Relaxed structures: Hf2CSn

In Hf2CSn, one Hf atom in 14 was replaced by V, Y or Zr. All runs used one cell of 28 atoms, in which the atoms and the lattice relaxed.

Hf2CSn (R-3m), relaxed in r2SCAN:
{"group": "R-3m", "cell": {"a": 3.35, "c": 21.646}, "sites": [["C", "3b", 0, 0, 0.5], ["Hf", "6c", 0, 0, 0.222], ["Sn", "3a", 0, 0, 0]]}

Hf2CSn (R-3m), relaxed in PBEsol:
{"group": "R-3m", "cell": {"a": 3.317, "c": 21.584}, "sites": [["C", "3b", 0, 0, 0.5], ["Hf", "6c", 0, 0, 0.2222], ["Sn", "3a", 0, 0, 0]]}

Hf2CSn (R-3m), relaxed in HSE06:
{"group": "R-3m", "cell": {"a": 3.349, "c": 21.679}, "sites": [["C", "3b", 0, 0, 0.5], ["Hf", "6c", 0, 0, 0.2218], ["Sn", "3a", 0, 0, 0]]}

V substituting for Hf in Hf2CSn (R-3m), 1 in 14, relaxed in r2SCAN:
{"group": "R3", "cell": {"a": 8.813, "c": 21.594}, "sites": [["C", "3a", 0, 0, 0.7846], ["C", "9b", 0.0477, 0.2384, 0.4516], ["C", "9b", 0.1459, 0.7132, 0.785], ["Hf", "3a", 0, 0, 0.5076], ["Hf", "9b", 0.0473, 0.237, 0.1741], ["Hf", "9b", 0.0498, 0.2409, 0.7293], ["Hf", "9b", 0.1402, 0.7112, 0.5071], ["Hf", "9b", 0.1428, 0.7164, 0.0627], ["Sn", "3a", 0, 0, 0.2855], ["Sn", "9b", 0.0449, 0.2272, 0.9545], ["Sn", "9b", 0.1404, 0.7124, 0.285], ["V", "3a", 0, 0, 0.0739]]}

V substituting for Hf in Hf2CSn (R-3m), 1 in 14, relaxed in PBEsol:
{"group": "R3", "cell": {"a": 8.723, "c": 21.537}, "sites": [["C", "3a", 0, 0, 0.6417], ["C", "9b", 0.048, 0.2384, 0.3089], ["C", "9b", 0.1469, 0.7129, 0.642], ["Hf", "3a", 0, 0, 0.3649], ["Hf", "9b", 0.0473, 0.2376, 0.0317], ["Hf", "9b", 0.0497, 0.2409, 0.5863], ["Hf", "9b", 0.1397, 0.7107, 0.3644], ["Hf", "9b", 0.143, 0.7169, 0.9196], ["Sn", "3a", 0, 0, 0.1428], ["Sn", "9b", 0.0443, 0.2276, 0.8116], ["Sn", "9b", 0.1409, 0.7128, 0.1423], ["V", "3a", 0, 0, 0.9304]]}

V substituting for Hf in Hf2CSn (R-3m), 1 in 14, relaxed in HSE06:
{"group": "R3", "cell": {"a": 8.806, "c": 21.623}, "sites": [["C", "3a", 0, 0, 0.6416], ["C", "9b", 0.0479, 0.2384, 0.3087], ["C", "9b", 0.1458, 0.7133, 0.6422], ["Hf", "3a", 0, 0, 0.3646], ["Hf", "9b", 0.0472, 0.2366, 0.0309], ["Hf", "9b", 0.05, 0.2412, 0.5865], ["Hf", "9b", 0.1396, 0.7106, 0.364], ["Hf", "9b", 0.1429, 0.7164, 0.9199], ["Sn", "3a", 0, 0, 0.1427], ["Sn", "9b", 0.0452, 0.2269, 0.8118], ["Sn", "9b", 0.1395, 0.7119, 0.1421], ["V", "3a", 0, 0, 0.9323]]}

Y substituting for Hf in Hf2CSn (R-3m), 1 in 14, relaxed in r2SCAN:
{"group": "R3", "cell": {"a": 8.922, "c": 21.697}, "sites": [["C", "3a", 0, 0, 0.3554], ["C", "9b", 0.0505, 0.8052, 0.0232], ["C", "9b", 0.1418, 0.4288, 0.3562], ["Hf", "3a", 0, 0, 0.6341], ["Hf", "9b", 0.0434, 0.8081, 0.7445], ["Hf", "9b", 0.0507, 0.8144, 0.2999], ["Hf", "9b", 0.1438, 0.4316, 0.0779], ["Hf", "9b", 0.1479, 0.4323, 0.637], ["Sn", "3a", 0, 0, 0.8576], ["Sn", "9b", 0.0424, 0.8046, 0.5229], ["Sn", "9b", 0.1223, 0.3997, 0.8594], ["Y", "3a", 0, 0, 0.0904]]}

Y substituting for Hf in Hf2CSn (R-3m), 1 in 14, relaxed in PBEsol:
{"group": "R3", "cell": {"a": 8.833, "c": 21.625}, "sites": [["C", "3a", 0, 0, 0.3556], ["C", "9b", 0.0503, 0.8053, 0.0231], ["C", "9b", 0.1417, 0.4287, 0.3563], ["Hf", "3a", 0, 0, 0.6341], ["Hf", "9b", 0.0439, 0.8085, 0.7448], ["Hf", "9b", 0.0508, 0.814, 0.2999], ["Hf", "9b", 0.1437, 0.4313, 0.0782], ["Hf", "9b", 0.1474, 0.4318, 0.6365], ["Sn", "3a", 0, 0, 0.8576], ["Sn", "9b", 0.0436, 0.8056, 0.523], ["Sn", "9b", 0.1254, 0.404, 0.8593], ["Y", "3a", 0, 0, 0.0893]]}

Y substituting for Hf in Hf2CSn (R-3m), 1 in 14, relaxed in HSE06:
{"group": "R3", "cell": {"a": 8.913, "c": 21.732}, "sites": [["C", "3a", 0, 0, 0.9269], ["C", "9b", 0.0503, 0.8054, 0.5946], ["C", "9b", 0.1417, 0.4288, 0.9277], ["Hf", "3a", 0, 0, 0.2058], ["Hf", "9b", 0.0437, 0.8081, 0.3158], ["Hf", "9b", 0.0508, 0.8144, 0.8716], ["Hf", "9b", 0.1437, 0.4314, 0.6493], ["Hf", "9b", 0.1475, 0.4321, 0.2084], ["Sn", "3a", 0, 0, 0.429], ["Sn", "9b", 0.0427, 0.8049, 0.0944], ["Sn", "9b", 0.1236, 0.4011, 0.4307], ["Y", "3a", 0, 0, 0.661]]}

Zr substituting for Hf in Hf2CSn (R-3m), 1 in 14, relaxed in r2SCAN:
{"group": "R3", "cell": {"a": 8.871, "c": 21.674}, "sites": [["C", "3a", 0, 0, 0.0717], ["C", "9b", 0.0474, 0.2381, 0.7382], ["C", "9b", 0.1411, 0.7149, 0.0719], ["Hf", "3a", 0, 0, 0.7935], ["Hf", "9b", 0.0476, 0.2372, 0.4597], ["Hf", "9b", 0.0477, 0.2379, 0.0163], ["Hf", "9b", 0.1426, 0.7139, 0.3496], ["Hf", "9b", 0.1435, 0.7149, 0.7937], ["Sn", "3a", 0, 0, 0.5714], ["Sn", "9b", 0.0488, 0.2425, 0.2377], ["Sn", "9b", 0.1428, 0.714, 0.5715], ["Zr", "3a", 0, 0, 0.3477]]}

Zr substituting for Hf in Hf2CSn (R-3m), 1 in 14, relaxed in PBEsol:
{"group": "R3", "cell": {"a": 8.783, "c": 21.611}, "sites": [["C", "3a", 0, 0, 0.643], ["C", "9b", 0.0474, 0.2381, 0.3096], ["C", "9b", 0.1415, 0.7148, 0.6433], ["Hf", "3a", 0, 0, 0.3651], ["Hf", "9b", 0.0476, 0.2374, 0.0315], ["Hf", "9b", 0.0477, 0.2379, 0.5874], ["Hf", "9b", 0.1426, 0.7139, 0.9208], ["Hf", "9b", 0.1435, 0.7148, 0.3653], ["Sn", "3a", 0, 0, 0.1428], ["Sn", "9b", 0.0487, 0.2415, 0.8092], ["Sn", "9b", 0.1429, 0.7141, 0.1429], ["Zr", "3a", 0, 0, 0.9192]]}

Zr substituting for Hf in Hf2CSn (R-3m), 1 in 14, relaxed in HSE06:
{"group": "R3", "cell": {"a": 8.865, "c": 21.7}, "sites": [["C", "3a", 0, 0, 0.0716], ["C", "9b", 0.0475, 0.2381, 0.7382], ["C", "9b", 0.1415, 0.7147, 0.0718], ["Hf", "3a", 0, 0, 0.7933], ["Hf", "9b", 0.0475, 0.2373, 0.4596], ["Hf", "9b", 0.0478, 0.238, 0.0164], ["Hf", "9b", 0.1426, 0.714, 0.3497], ["Hf", "9b", 0.1433, 0.7147, 0.7935], ["Sn", "3a", 0, 0, 0.5714], ["Sn", "9b", 0.0485, 0.2413, 0.2379], ["Sn", "9b", 0.143, 0.7142, 0.5714], ["Zr", "3a", 0, 0, 0.3484]]}
